Relaxed structures: Ba2LaZrO6

One point defect at a time was put into Ba2LaZrO6: Ba vacancy; Zr-on-Ba antisite. The perfect cell has 30 atoms. Its lattice was held, and the atoms relaxed.

A neutral Ba vacancy in Ba2LaZrO6 (C2/m), 30-atom cell, relaxed in r2SCAN:
29
Lattice="-3.5684 0 5.1194 7.1044 0 5.1175 5.3364 9.2463 -0.001" pbc="T T T"
La 0.134 0.009 0.155
Ba 1.579 3.282 1.069
O 2.037 0.492 1.293
O 4.364 7.553 1.334
Zr 3.492 6.092 2.54
O 8.107 7.526 3.266
O 2.513 4.398 3.385
O 2.33 7.431 3.665
Ba 5.356 3.133 3.838
O -0.338 3.28 3.975
O 4.912 5.908 4.021
O 4.702 0.322 4.279
O 3.439 1.064 4.253
La 6.998 6.386 4.977
La 1.703 2.886 5.07
O 3.745 3.362 6.225
O 9.085 5.994 6.156
O 6.227 1.838 6.326
Ba 3.453 5.954 6.35
O 1.04 4.683 6.436
O 6.237 4.719 6.619
O 6.691 7.916 6.724
Ba 9.033 9.177 6.705
O 1.251 1.496 6.847
Zr 5.369 9.204 7.486
Zr 5.287 3.078 7.664
O 4.171 1.627 8.668
O 4.181 4.502 8.803
Ba 7.056 6.059 8.921

A neutral Ba vacancy in Ba2LaZrO6 (C2/m), 30-atom cell, relaxed in PBEsol:
29
Lattice="-3.5368 0 5.082 7.0363 0 5.0764 5.2866 9.1597 -0.0028" pbc="T T T"
La 0.124 0.006 0.144
Ba 1.55 3.253 1.053
O 2.019 0.489 1.264
O 4.318 7.492 1.323
Zr 3.457 6.027 2.517
O 8.039 7.448 3.249
O 2.471 4.338 3.335
O 2.287 7.363 3.628
Ba 5.302 3.107 3.805
O -0.35 3.261 3.973
O 4.847 5.85 4.022
O 3.396 1.062 4.226
O 4.653 0.335 4.258
La 6.929 6.32 4.941
La 1.69 2.867 5.035
O 3.726 3.342 6.145
O 9.007 5.923 6.08
O 6.183 1.831 6.265
Ba 3.428 5.896 6.314
O 1.065 4.639 6.404
O 6.192 4.689 6.582
O 6.643 7.829 6.684
Ba 8.945 9.082 6.652
O 1.266 1.476 6.8
Zr 5.319 9.12 7.428
Zr 5.233 3.053 7.604
O 4.117 1.601 8.589
O 4.107 4.461 8.721
Ba 6.984 5.999 8.853

A neutral Zr-on-Ba antisite in Ba2LaZrO6 (C2/m), 30-atom cell, relaxed in r2SCAN:
30
Lattice="-3.5684 0 5.1194 7.1044 0 5.1175 5.3364 9.2463 -0.001" pbc="T T T"
Ba 1.771 3.078 1.329
O 4.729 4.916 1.368
O -0.521 1.353 2.001
O 4.816 7.893 2
Zr 3.552 6.156 2.601
Zr 3.648 0 2.709
Zr 0.21 0 3.418
O 1.948 1.27 3.397
O 2.541 4.539 3.422
O 7.284 7.977 3.396
O 2.262 7.478 3.663
Ba 5.368 3.25 3.846
O -0.411 3.308 4.178
O 4.925 5.938 4.177
O 4.837 0 4.295
La -3.435 0 5.059
O -0.896 0 5.064
La 7.079 6.24 5.149
La 1.743 3.007 5.15
O 3.962 2.847 6.102
O 9.298 6.399 6.101
Ba 3.539 6.168 6.448
O 6.497 4.33 6.486
Ba 3.6 0 6.602
O 0.973 1.577 6.95
O 6.309 7.669 6.949
Zr 5.32 3.09 7.719
O 4.309 4.707 8.541
O 4.03 1.769 8.782
Ba 7.136 5.996 8.965

A neutral Zr-on-Ba antisite in Ba2LaZrO6 (C2/m), 30-atom cell, relaxed in PBEsol:
30
Lattice="-3.5368 0 5.082 7.0363 0 5.0764 5.2866 9.1597 -0.0028" pbc="T T T"
Ba 1.754 3.033 1.326
O -0.507 1.341 1.984
O 4.779 7.818 1.981
Zr 3.517 6.101 2.574
Zr 3.611 0 2.691
Zr 0.202 0 3.407
O 1.926 1.262 3.376
O 2.509 4.484 3.38
O 7.212 7.897 3.373
O 2.223 7.412 3.621
Ba 5.318 3.227 3.813
O -0.412 3.276 4.16
O 4.874 5.884 4.157
O 4.791 0 4.276
La -3.413 0 5.031
O -0.906 0 5.055
La 1.731 2.983 5.111
La 7.017 6.176 5.109
O 3.931 2.807 6.033
O 9.218 6.352 6.031
O 6.452 4.281 6.426
O 1.166 4.879 6.428
Ba 3.504 6.127 6.405
Ba 3.554 0 6.555
O 0.968 1.575 6.901
O 6.254 7.584 6.899
Zr 5.267 3.059 7.654
O 4.259 4.675 8.459
O 3.973 1.748 8.701
Ba 7.068 5.933 8.892
